Relaxed structures: Si3N4

In Si3N4, one N atom in 24 (site 1 of 2) was replaced by C or S. All runs used one cell of 42 atoms, in which the atoms and the lattice relaxed.

C substituting for N (site 1 of 2) in Si3N4 (P63/m), 1 in 24, spin-polarized, relaxed in PBEsol (Quantum ESPRESSO):
{"group": "P-6", "cell": {"a": 7.671, "c": 8.718}, "sites": [["C", "1a", 0, 0, 0], ["N", "1d", "1/3", "2/3", 0.5], ["N", "2g", 0, 0, 0.3294], ["N", "2h", "1/3", "2/3", 0.1671], ["N", "3j", 0.3741, 0.3682, 0], ["N", "3k", 0.3364, 0.0334, 0.5], ["N", "6l", 0.3415, 0.0365, 0.1685], ["N", "6l", 0.3642, 0.3631, 0.3339], ["Si", "3j", 0.2705, 0.1076, 0], ["Si", "3k", 0.0737, 0.5652, 0.5], ["Si", "6l", 0.0737, 0.5654, 0.1673], ["Si", "6l", 0.2612, 0.1025, 0.333]]}

S substituting for N (site 1 of 2) in Si3N4 (P63/m), 1 in 24, spin-polarized, relaxed in PBEsol (Quantum ESPRESSO):
{"group": "P-6", "cell": {"a": 7.705, "c": 8.787}, "sites": [["N", "1d", "1/3", "2/3", 0.5], ["N", "2g", 0, 0, 0.3359], ["N", "2h", "1/3", "2/3", 0.1713], ["N", "3j", 0.0108, 0.6351, 0], ["N", "3k", 0.341, 0.0358, 0.5], ["N", "6l", 0.0032, 0.6427, 0.3351], ["N", "6l", 0.3518, 0.0421, 0.1732], ["S", "1a", 0, 0, 0], ["Si", "3j", 0.3252, 0.1341, 0], ["Si", "3k", 0.0743, 0.5674, 0.5], ["Si", "6l", 0.077, 0.5699, 0.1711], ["Si", "6l", 0.2597, 0.1008, 0.3351]]}
